Monoclinic BaSr2TeSe2 from first principles

This crystal was built from BaSr2S3 (Immm) by rearranging the Sr and Ba atoms into a pattern of space group C2/c, then replacing 33.3% of the S by Te in an ordered pattern, then replacing S by Se.

Method
The geometry is from HSE06 (our DFT code, 420 eV cutoff) under symmetry constraints. Values from r2SCAN (our DFT code) and the machine-learned potential MACE-MPA-0+D3(BJ) follow a separate relaxation.

Computing times, on virtual CPUs of a shared AMD EPYC server
Method | k-points | One run
HSE06 (our DFT code) | 4×4×4 | 1.7 min on 6 CPUs
HSE06 (VASP) | 2×2×2 | not given
r2SCAN (our DFT code) | 4×4×4 | 3.2 min on 1 CPU
mTASK (VASP) | 4×4×4 | not given
mBJ (VASP) | 4×4×4 | not given
DD-RSH-CAM (VASP) | 2×2×2 | not given
MACE-MPA-0+D3(BJ) | n/a | under 1 s on 1 CPU
One run is the wall time to compute the 12-atom cell from scratch, at fixed geometry with those k-points, plus any analysis of its bands, orbitals and charges, which differs between methods. One run of DD-RSH-CAM (VASP) leaves out the run for its permittivity. Semilocal runs correct the energies, forces and stresses of HSE06 (VASP) for a coarse k-mesh, and a single run's time leaves them out.

Spin-orbit coupling is left out of the properties listed below, though the crystal holds Te.

Structure
The crystal is monoclinic, Cc (No. 9), with a = 8.024 Å, b = 13.901 Å, c = 8.000 Å, β = 109.5°. Its sites are Te 4a (0.346, 0.0845, 0.250); Se 4a (0.324, 0.4123, 0.252), 4a (0.333, 0.2485, 0.748); Sr 4a (0.084, 0.2490, 0.003), 4a (0.096, 0.4104, 0.497); Ba 4a (0.068, 0.0873, 0.501).

Properties
Property | HSE06 | r2SCAN | MACE-MPA-0+D3(BJ)
Band gap (eV) | 2.70 | 2.32 | n/a
Formation energy (eV/atom) | −2.147 | −2.245 | −1.984
Volume per atom (Å³) | 35.05 | 35.19 | 34.22
Bulk modulus (GPa) | n/a | n/a | 39
Harmonic-mean hole mass (m_e) | 0.44 | 0.47 | n/a

In HSE06 the gap is indirect; the valence edge is mainly Te p and Se p; the conduction edge is mainly Sr d and Ba d. mTASK in the program VASP disagrees on the band gap, giving 3.81 eV.

Stability
At 0 K, MACE-MPA-0+D3(BJ) finds no imaginary vibration at the zone centre.